Relaxed structures: Zr2N2S

A uniaxial stress strained Zr2N2S along [1-100]. Positive strain is tensile. The atoms and the rest of the lattice relaxed, so that the only stress is the imposed one.

Zr2N2S (P63/mmc), -3% uniaxial strain along [1-100], relaxed in LDA:
{"group": "Cmcm", "cell": {"a": 3.626, "b": 6.0, "c": 12.7}, "sites": [["N", "8f", 0, 0.3283, 0.5679], ["S", "4c", 0, 0.0009, 0.25], ["Zr", "8f", 0, 0.3329, 0.1032]]}

Zr2N2S (P63/mmc), -3% uniaxial strain along [1-100], relaxed in r2SCAN:
{"group": "Cmcm", "cell": {"a": 3.671, "b": 6.077, "c": 12.949}, "sites": [["N", "8f", 0, 0.3284, 0.5674], ["S", "4c", 0, 0.0025, 0.25], ["Zr", "8f", 0, 0.3333, 0.1024]]}

Zr2N2S (P63/mmc), -1.5% uniaxial strain along [1-100], relaxed in LDA:
{"group": "Cmcm", "cell": {"a": 3.598, "b": 6.093, "c": 12.661}, "sites": [["N", "8f", 0, 0.3309, 0.5681], ["S", "4c", 0, 0.0006, 0.25], ["Zr", "8f", 0, 0.3332, 0.1031]]}

Zr2N2S (P63/mmc), -1.5% uniaxial strain along [1-100], relaxed in r2SCAN:
{"group": "Cmcm", "cell": {"a": 3.643, "b": 6.171, "c": 12.91}, "sites": [["N", "8f", 0, 0.331, 0.5675], ["S", "4c", 0, 0.0014, 0.25], ["Zr", "8f", 0, 0.3333, 0.1023]]}

Zr2N2S (P63/mmc), +1.5% uniaxial strain along [1-100], relaxed in LDA:
{"group": "Cmcm", "cell": {"a": 3.547, "b": 6.279, "c": 12.583}, "sites": [["N", "8f", 0, 0.3355, 0.0684], ["S", "4c", 0, 0.0009, 0.25], ["Zr", "8f", 0, 0.3335, 0.6028]]}

Zr2N2S (P63/mmc), +1.5% uniaxial strain along [1-100], relaxed in r2SCAN:
{"group": "Cmcm", "cell": {"a": 3.593, "b": 6.359, "c": 12.834}, "sites": [["N", "8f", 0, 0.3354, 0.0677], ["S", "4c", 0, 0.0017, 0.25], ["Zr", "8f", 0, 0.3333, 0.6019]]}

Zr2N2S (P63/mmc), +3% uniaxial strain along [1-100], relaxed in LDA:
{"group": "Cmcm", "cell": {"a": 3.524, "b": 6.371, "c": 12.545}, "sites": [["N", "8f", 0, 0.3374, 0.0686], ["S", "4c", 0, 0.002, 0.25], ["Zr", "8f", 0, 0.3335, 0.6026]]}

Zr2N2S (P63/mmc), +3% uniaxial strain along [1-100], relaxed in r2SCAN:
{"group": "Cmcm", "cell": {"a": 3.57, "b": 6.453, "c": 12.797}, "sites": [["N", "8f", 0, 0.3373, 0.0678], ["S", "4c", 0, 0.0037, 0.25], ["Zr", "8f", 0, 0.3332, 0.6017]]}

Zr2N2S (P63/mmc), +3% uniaxial strain along [1-100], other dimensions held, relaxed in LDA:
{"group": "Cmcm", "cell": {"a": 3.571, "b": 6.371, "c": 12.622}, "sites": [["N", "8f", 0, 0.3361, 0.0683], ["S", "4c", 0, 0.0018, 0.25], ["Zr", "8f", 0, 0.3334, 0.602]]}

Zr2N2S (P63/mmc), +3% uniaxial strain along [1-100], other dimensions held, relaxed in r2SCAN:
{"group": "Cmcm", "cell": {"a": 3.617, "b": 6.453, "c": 12.871}, "sites": [["N", "8f", 0, 0.3361, 0.0675], ["S", "4c", 0, 0.003, 0.25], ["Zr", "8f", 0, 0.3331, 0.6011]]}
